Relaxed structures: NbMoCo10

In NbMoCo10, every Mo atom was replaced by Ti or W. Each began in the structure of NbMoCo10, and the atoms and the lattice relaxed within its symmetry.

NbMoCo10 (R-3), spin-polarized, relaxed in BEEF-vdW (VASP):
{"group": "R-3", "cell": {"a": 4.435, "c": 24.92}, "sites": [["Co", "6c", 0, 0, 0.1626], ["Co", "6c", 0, 0, 0.3372], ["Co", "18f", 0.0051, 0.3227, 0.2494], ["Mo", "3b", 0, 0, 0.5], ["Nb", "3a", 0, 0, 0]]}

NbTiCo10 (R-3), spin-polarized, relaxed in BEEF-vdW (VASP) (doubtful):
{"group": "R-3", "cell": {"a": 4.439, "c": 24.859}, "sites": [["Co", "6c", 0, 0, 0.1628], ["Co", "6c", 0, 0, 0.3371], ["Co", "18f", 0.0039, 0.3227, 0.2492], ["Nb", "3a", 0, 0, 0], ["Ti", "3b", 0, 0, 0.5]]}
